Relaxed structures: CBr2Se4

In CBr2Se4, every Se atom was replaced by O, S or Te. Each began in the structure of CBr2Se4, and the atoms and the lattice relaxed within its symmetry.

CBr2Se4 (Pna21), relaxed in r2SCAN+rVV10:
{"group": "Pna2_1", "cell": {"a": 20.817, "b": 4.122, "c": 8.679}, "sites": [["Br", "4a", 0.019, 0.8854, 0.2463], ["Br", "4a", 0.1715, 0.4683, 0.4103], ["C", "4a", 0.1184, 0.4207, 0.7471], ["Se", "4a", 0.0747, 0.2775, 0.5734], ["Se", "4a", 0.0861, 0.401, 0.9439], ["Se", "4a", 0.1868, 0.637, 0.0166], ["Se", "4a", 0.1997, 0.602, 0.7448]]}

CBr2O4 (Pna21), relaxed in rVV10:
{"group": "Pna2_1", "cell": {"a": 17.5, "b": 3.905, "c": 6.757}, "sites": [["Br", "4a", 0.0346, 0.7253, 0.2772], ["Br", "4a", 0.1746, 0.5513, 0.3204], ["C", "4a", 0.1337, 0.3579, 0.7533], ["O", "4a", 0.0812, 0.1728, 0.6745], ["O", "4a", 0.1369, 0.3216, 0.9535], ["O", "4a", 0.1813, 0.5426, 0.6637], ["O", "4a", 0.1919, 0.5775, 0.0398]]}

CBr2S4 (Pna21), relaxed in rVV10:
{"group": "Pna2_1", "cell": {"a": 20.547, "b": 4.048, "c": 8.035}, "sites": [["Br", "4a", 0.0116, 0.8858, 0.2647], ["Br", "4a", 0.1705, 0.4802, 0.3836], ["C", "4a", 0.1226, 0.4251, 0.7511], ["S", "4a", 0.076, 0.2898, 0.5863], ["S", "4a", 0.1016, 0.4042, 0.9572], ["S", "4a", 0.1939, 0.6326, 0.0029], ["S", "4a", 0.1981, 0.607, 0.7365]]}

CBr2Te4 (Pna21), relaxed in rVV10:
{"group": "Pna2_1", "cell": {"a": 22.154, "b": 4.384, "c": 9.388}, "sites": [["Br", "4a", 0.0212, 0.9079, 0.2379], ["Br", "4a", 0.1712, 0.5036, 0.4088], ["C", "4a", 0.1171, 0.4269, 0.7444], ["Te", "4a", 0.0738, 0.2761, 0.5599], ["Te", "4a", 0.0799, 0.3738, 0.9452], ["Te", "4a", 0.1871, 0.6592, 0.0421], ["Te", "4a", 0.2013, 0.6435, 0.7441]]}
